Relaxed structures: SrNbNO2

In SrNbNO2, every Nb atom was replaced by V or Sb. Each began in the structure of SrNbNO2, and the atoms and the lattice relaxed within its symmetry.

SrNbNO2 (Ima2), relaxed in rev-vdW-DF2 (VASP):
{"group": "Ima2", "cell": {"a": 8.084, "b": 5.784, "c": 5.836}, "sites": [["N", "4b", 0.25, 0.7179, 0.7485], ["Nb", "4b", 0.25, 0.5123, 0.5006], ["O", "4a", 0, 0, 0.9552], ["O", "4b", 0.25, 0.212, 0.668], ["Sr", "4a", 0, 0, 0.5005]]}

SrNbNO2 (Ima2), relaxed in mBEEF (VASP):
{"group": "Ima2", "cell": {"a": 7.945, "b": 5.809, "c": 5.92}, "sites": [["N", "4b", 0.25, 0.7221, 0.7401], ["Nb", "4b", 0.25, 0.5156, 0.508], ["O", "4a", 0, 0, 0.951], ["O", "4b", 0.25, 0.228, 0.6663], ["Sr", "4a", 0, 0, 0.5074]]}

SrVNO2 (Ima2), relaxed in PBEsol (our DFT code):
{"group": "Ima2", "cell": {"a": 7.496, "b": 5.532, "c": 5.658}, "sites": [["N", "4b", 0.25, 0.2333, 0.7237], ["O", "4a", 0, 0, 0.4512], ["O", "4b", 0.25, 0.7483, 0.6851], ["Sr", "4a", 0, 0, 0.9968], ["V", "4b", 0.25, 0.0166, 0.5161]]}

SrVNO2 (Ima2), relaxed in r2SCAN (our DFT code):
{"group": "Ima2", "cell": {"a": 7.501, "b": 5.589, "c": 5.737}, "sites": [["N", "4b", 0.25, 0.2316, 0.7204], ["O", "4a", 0, 0, 0.4492], ["O", "4b", 0.25, 0.7466, 0.1859], ["Sr", "4a", 0, 0, 0.9983], ["V", "4b", 0.25, 0.0168, 0.519]]}

SrVNO2 (Ima2), relaxed in mBEEF (VASP):
{"group": "Ima2", "cell": {"a": 7.492, "b": 5.652, "c": 5.804}, "sites": [["N", "4b", 0.25, 0.234, 0.7235], ["O", "4a", 0, 0, 0.4489], ["O", "4b", 0.25, 0.7418, 0.1798], ["Sr", "4a", 0, 0, 0.9997], ["V", "4b", 0.25, 0.0214, 0.5208]]}

SrSbNO2 (Ima2), relaxed in PBEsol (our DFT code):
{"group": "Ima2", "cell": {"a": 8.285, "b": 5.641, "c": 5.632}, "sites": [["N", "4b", 0.25, 0.1868, 0.7184], ["O", "4a", 0, 0, 0.0376], ["O", "4b", 0.25, 0.7075, 0.8243], ["Sb", "4b", 0.25, 0.0162, 0.0278], ["Sr", "4a", 0, 0, 0.5191]]}

SrSbNO2 (Ima2), relaxed in rev-vdW-DF2 (VASP):
{"group": "Ima2", "cell": {"a": 8.359, "b": 5.683, "c": 5.667}, "sites": [["N", "4b", 0.25, 0.6856, 0.7173], ["O", "4a", 0, 0, 0.5373], ["O", "4b", 0.25, 0.2072, 0.8247], ["Sb", "4b", 0.25, 0.5158, 0.0282], ["Sr", "4a", 0, 0, 0.0196]]}

SrSbNO2 (Ima2), relaxed in mBEEF (VASP):
{"group": "Ima2", "cell": {"a": 8.271, "b": 5.67, "c": 5.661}, "sites": [["N", "4b", 0.25, 0.6925, 0.7237], ["O", "4a", 0, 0, 0.5364], ["O", "4b", 0.25, 0.2129, 0.8186], ["Sb", "4b", 0.25, 0.5163, 0.0278], ["Sr", "4a", 0, 0, 0.0207]]}

SrVNO2 (Ima2), held on the lattice of SrNbNO2, relaxed in HSE06 (our DFT code):
{"group": "Ima2", "cell": {"a": 7.953, "b": 5.759, "c": 5.834}, "sites": [["N", "4b", 0.25, 0.2187, 0.7217], ["O", "4a", 0, 0, 0.4509], ["O", "4b", 0.25, 0.7449, 0.166], ["Sr", "4a", 0, 0, 0.0109], ["V", "4b", 0.25, 0.0165, 0.5232]]}

SrVNO2 (Ima2), held on the lattice of SrNbNO2, relaxed in PBEsol (our DFT code):
{"group": "Ima2", "cell": {"a": 7.968, "b": 5.731, "c": 5.779}, "sites": [["N", "4b", 0.25, 0.2257, 0.7275], ["O", "4a", 0, 0, 0.4534], ["O", "4b", 0.25, 0.748, 0.1633], ["Sr", "4a", 0, 0, 0.0089], ["V", "4b", 0.25, 0.0197, 0.5198]]}

SrVNO2 (Ima2), held on the lattice of SrNbNO2, relaxed in r2SCAN (our DFT code):
{"group": "Ima2", "cell": {"a": 7.997, "b": 5.767, "c": 5.831}, "sites": [["N", "4b", 0.25, 0.2233, 0.7237], ["O", "4a", 0, 0, 0.4526], ["O", "4b", 0.25, 0.7454, 0.1664], ["Sr", "4a", 0, 0, 0.0085], ["V", "4b", 0.25, 0.0184, 0.5215]]}

SrVNO2 (Ima2), held on the lattice of SrNbNO2, relaxed in mBEEF (VASP):
{"group": "Ima2", "cell": {"a": 7.944, "b": 5.809, "c": 5.921}, "sites": [["N", "4b", 0.25, 0.2223, 0.723], ["O", "4a", 0, 0, 0.4522], ["O", "4b", 0.25, 0.7448, 0.1635], ["Sr", "4a", 0, 0, 0.0131], ["V", "4b", 0.25, 0.0179, 0.5211]]}
